Relaxed structures: Ag2GaGeTe4

In Ag2GaGeTe4, one Ga atom in 4 was replaced by Al, Fe or Zn. All runs used one cell of 32 atoms, in which the atoms and the lattice relaxed.

Ag2GaGeTe4 (I-4), relaxed in r2SCAN:
{"group": "I-4", "cell": {"a": 6.404, "c": 12.429}, "sites": [["Ag", "2a", 0, 0, 0], ["Ag", "2c", 0, 0.5, 0.25], ["Ga", "2b", 0, 0, 0.5], ["Ge", "2d", 0, 0.5, 0.75], ["Te", "8g", 0.2395, 0.2403, 0.6218]]}

Ag2GaGeTe4 (I-4), relaxed in PBEsol:
{"group": "I-4", "cell": {"a": 6.314, "c": 12.397}, "sites": [["Ag", "2a", 0, 0, 0], ["Ag", "2c", 0, 0.5, 0.25], ["Ga", "2b", 0, 0, 0.5], ["Ge", "2d", 0, 0.5, 0.75], ["Te", "8g", 0.241, 0.7553, 0.3781]]}

Al substituting for Ga in Ag2GaGeTe4 (I-4), 1 in 4, relaxed in r2SCAN:
{"group": "I-4", "cell": {"a": 9.061, "c": 24.82}, "sites": [["Ag", "4e", 0, 0, 0.2497], ["Ag", "4f", 0, 0.5, 0.5017], ["Ag", "8g", 0.249, 0.2506, 0.3726], ["Al", "2a", 0, 0, 0], ["Ga", "2b", 0, 0, 0.5], ["Ga", "2c", 0, 0.5, 0.25], ["Ga", "2d", 0, 0.5, 0.75], ["Ge", "8g", 0.2486, 0.2496, 0.1232], ["Te", "8g", 0.0026, 0.7613, 0.5615], ["Te", "8g", 0.0034, 0.7399, 0.811], ["Te", "8g", 0.0042, 0.7598, 0.06], ["Te", "8g", 0.0051, 0.7401, 0.3109]]}

Al substituting for Ga in Ag2GaGeTe4 (I-4), 1 in 4, relaxed in PBEsol:
{"group": "I-4", "cell": {"a": 8.933, "c": 24.766}, "sites": [["Ag", "4e", 0, 0, 0.2499], ["Ag", "4f", 0, 0.5, 0.5015], ["Ag", "8g", 0.249, 0.2507, 0.3738], ["Al", "2a", 0, 0, 0], ["Ga", "2b", 0, 0, 0.5], ["Ga", "2c", 0, 0.5, 0.25], ["Ga", "2d", 0, 0.5, 0.75], ["Ge", "8g", 0.2488, 0.2494, 0.1241], ["Te", "8g", 0.0007, 0.2572, 0.811], ["Te", "8g", 0.001, 0.743, 0.3109], ["Te", "8g", 0.0033, 0.7583, 0.5615], ["Te", "8g", 0.0044, 0.7567, 0.0601]]}

Fe substituting for Ga in Ag2GaGeTe4 (I-4), 1 in 4, spin-polarized, relaxed in r2SCAN:
{"group": "I-4", "cell": {"a": 9.022, "c": 24.618}, "sites": [["Ag", "4e", 0, 0, 0.2448], ["Ag", "4f", 0, 0.5, 0.0017], ["Ag", "8g", 0.2454, 0.254, 0.3772], ["Fe", "2a", 0, 0, 0], ["Ga", "2b", 0, 0, 0.5], ["Ga", "2c", 0, 0.5, 0.25], ["Ga", "2d", 0, 0.5, 0.75], ["Ge", "8g", 0.2423, 0.2554, 0.1245], ["Te", "8g", 0.0006, 0.7443, 0.3094], ["Te", "8g", 0.0037, 0.7368, 0.814], ["Te", "8g", 0.004, 0.2358, 0.0585], ["Te", "8g", 0.0078, 0.2406, 0.5618]]}

Fe substituting for Ga in Ag2GaGeTe4 (I-4), 1 in 4, spin-polarized, relaxed in PBEsol:
{"group": "I-4", "cell": {"a": 8.879, "c": 24.496}, "sites": [["Ag", "4e", 0, 0, 0.2444], ["Ag", "4f", 0, 0.5, 0.0035], ["Ag", "8g", 0.2451, 0.25, 0.3762], ["Fe", "2a", 0, 0, 0], ["Ga", "2b", 0, 0, 0.5], ["Ga", "2c", 0, 0.5, 0.25], ["Ga", "2d", 0, 0.5, 0.75], ["Ge", "8g", 0.2381, 0.2565, 0.1226], ["Te", "8g", 0.0002, 0.2522, 0.3095], ["Te", "8g", 0.0047, 0.7393, 0.8148], ["Te", "8g", 0.0059, 0.769, 0.0567], ["Te", "8g", 0.0062, 0.245, 0.5612]]}

Zn substituting for Ga in Ag2GaGeTe4 (I-4), 1 in 4, relaxed in r2SCAN:
{"group": "I-4", "cell": {"a": 9.038, "c": 24.684}, "sites": [["Ag", "4e", 0, 0, 0.248], ["Ag", "4f", 0, 0.5, 0.0027], ["Ag", "8g", 0.2459, 0.7464, 0.1222], ["Ga", "2b", 0, 0, 0.5], ["Ga", "2c", 0, 0.5, 0.25], ["Ga", "2d", 0, 0.5, 0.75], ["Ge", "8g", 0.2488, 0.7495, 0.3742], ["Te", "8g", 0.0002, 0.7418, 0.3106], ["Te", "8g", 0.0015, 0.2611, 0.8124], ["Te", "8g", 0.0041, 0.2417, 0.5609], ["Te", "8g", 0.0099, 0.2394, 0.0615], ["Zn", "2a", 0, 0, 0]]}

Zn substituting for Ga in Ag2GaGeTe4 (I-4), 1 in 4, relaxed in PBEsol:
{"group": "I-4", "cell": {"a": 8.912, "c": 24.619}, "sites": [["Ag", "4e", 0, 0, 0.248], ["Ag", "4f", 0, 0.5, 0.0024], ["Ag", "8g", 0.2462, 0.2532, 0.3772], ["Ga", "2b", 0, 0, 0.5], ["Ga", "2c", 0, 0.5, 0.25], ["Ga", "2d", 0, 0.5, 0.75], ["Ge", "8g", 0.2489, 0.749, 0.3747], ["Te", "8g", 0.0013, 0.2448, 0.5609], ["Te", "8g", 0.0014, 0.2552, 0.3106], ["Te", "8g", 0.0033, 0.2583, 0.8126], ["Te", "8g", 0.0057, 0.2411, 0.0611], ["Zn", "2a", 0, 0, 0]]}
